Relaxed structures: Sb2SSeTe

In strained Sb2SSeTe, one S atom in 7 was replaced by P, Cl or Br. All runs used one cell of 35 atoms, in which the atoms and the lattice normal to the strained plane relaxed.

Sb2SSeTe (R3m), under -1.5% of biaxial strain in the (0001) plane, relaxed in PBE+D3(BJ) (VASP):
{"group": "R3m", "cell": {"a": 3.997, "c": 28.691}, "sites": [["S", "3a", 0, 0, 0.9975], ["Sb", "3a", 0, 0, 0.3917], ["Sb", "3a", 0, 0, 0.6053], ["Se", "3a", 0, 0, 0.217], ["Te", "3a", 0, 0, 0.7885]]}

P substituting for S in Sb2SSeTe (R3m), under -1.5% of biaxial strain in the (0001) plane, 1 in 7, relaxed in PBE+D3(BJ) (VASP):
{"group": "R3", "cell": {"a": 10.575, "c": 28.585}, "sites": [["P", "3a", 0, 0, 0.1449], ["S", "9b", 0.0481, 0.2394, 0.8119], ["S", "9b", 0.1426, 0.7155, 0.1456], ["Sb", "3a", 0, 0, 0.5401], ["Sb", "3a", 0, 0, 0.7483], ["Sb", "9b", 0.0466, 0.2334, 0.2023], ["Sb", "9b", 0.0492, 0.2394, 0.4169], ["Sb", "9b", 0.1424, 0.7157, 0.5384], ["Sb", "9b", 0.1462, 0.7135, 0.7532], ["Se", "3a", 0, 0, 0.9266], ["Se", "9b", 0.0507, 0.2378, 0.5939], ["Se", "9b", 0.1438, 0.7144, 0.9257], ["Te", "3a", 0, 0, 0.3535], ["Te", "9b", 0.0474, 0.2366, 0.0213], ["Te", "9b", 0.142, 0.7145, 0.3532]]}

Cl substituting for S in Sb2SSeTe (R3m), under -1.5% of biaxial strain in the (0001) plane, 1 in 7, relaxed in PBE+D3(BJ) (VASP):
{"group": "R3", "cell": {"a": 10.575, "c": 28.992}, "sites": [["Cl", "3a", 0, 0, 0.1458], ["S", "9b", 0.0479, 0.2366, 0.8128], ["S", "9b", 0.1444, 0.7134, 0.1449], ["Sb", "3a", 0, 0, 0.5352], ["Sb", "3a", 0, 0, 0.7533], ["Sb", "9b", 0.0457, 0.237, 0.4192], ["Sb", "9b", 0.049, 0.2455, 0.2082], ["Sb", "9b", 0.1381, 0.7151, 0.7467], ["Sb", "9b", 0.1428, 0.7117, 0.5365], ["Se", "3a", 0, 0, 0.9246], ["Se", "9b", 0.048, 0.2375, 0.5927], ["Se", "9b", 0.1415, 0.7148, 0.9268], ["Te", "3a", 0, 0, 0.3562], ["Te", "9b", 0.0478, 0.2409, 0.0197], ["Te", "9b", 0.1481, 0.7182, 0.3543]]}

Br substituting for S in Sb2SSeTe (R3m), under -1.5% of biaxial strain in the (0001) plane, 1 in 7, relaxed in PBE+D3(BJ) (VASP):
{"group": "R3", "cell": {"a": 10.575, "c": 29.124}, "sites": [["Br", "3a", 0, 0, 0.1452], ["S", "9b", 0.0473, 0.2365, 0.8129], ["S", "9b", 0.1452, 0.7141, 0.1451], ["Sb", "3a", 0, 0, 0.5352], ["Sb", "3a", 0, 0, 0.7528], ["Sb", "9b", 0.0453, 0.2368, 0.4195], ["Sb", "9b", 0.0492, 0.2492, 0.2096], ["Sb", "9b", 0.1352, 0.7162, 0.7453], ["Sb", "9b", 0.1419, 0.7105, 0.5362], ["Se", "3a", 0, 0, 0.924], ["Se", "9b", 0.0528, 0.2379, 0.5932], ["Se", "9b", 0.1411, 0.7148, 0.927], ["Te", "3a", 0, 0, 0.3567], ["Te", "9b", 0.0483, 0.2417, 0.0197], ["Te", "9b", 0.1518, 0.7223, 0.3535]]}
